Relaxed structures: Ba2TiSi2O8

In Ba2TiSi2O8, every Ti atom was replaced by Cr, Zr or Hf. Each began in the structure of Ba2TiSi2O8, and the atoms and the lattice relaxed within its symmetry.

Ba2TiSi2O8 (P4bm), relaxed in PBE (Quantum ESPRESSO):
{"group": "P4bm", "cell": {"a": 8.622, "c": 5.313}, "sites": [["Ba", "4c", 0.173, 0.673, 0.9901], ["O", "2a", 0, 0, 0.2153], ["O", "2b", 0, 0.5, 0.6249], ["O", "4c", 0.1275, 0.3725, 0.2071], ["O", "8d", 0.0774, 0.2072, 0.642], ["Si", "4c", 0.1285, 0.3715, 0.5095], ["Ti", "2a", 0, 0, 0.5342]]}

Ba2ZrSi2O8 (P4bm), relaxed in PBE (Quantum ESPRESSO):
{"group": "P4bm", "cell": {"a": 8.841, "c": 5.267}, "sites": [["Ba", "4c", 0.1745, 0.6745, 0.9924], ["O", "2a", 0, 0, 0.178], ["O", "2b", 0, 0.5, 0.6297], ["O", "4c", 0.1257, 0.3743, 0.2086], ["O", "8d", 0.0752, 0.2151, 0.6471], ["Si", "4c", 0.125, 0.375, 0.5133], ["Zr", "2a", 0, 0, 0.5313]]}

Ba2HfSi2O8 (P4bm), relaxed in PBE (Quantum ESPRESSO):
{"group": "P4bm", "cell": {"a": 8.811, "c": 5.265}, "sites": [["Ba", "4c", 0.1749, 0.6749, 0.9959], ["Hf", "2a", 0, 0, 0.5332], ["O", "2a", 0, 0, 0.177], ["O", "2b", 0, 0.5, 0.6313], ["O", "4c", 0.1248, 0.3752, 0.2082], ["O", "8d", 0.0758, 0.2138, 0.6451], ["Si", "4c", 0.1251, 0.3749, 0.5129]]}
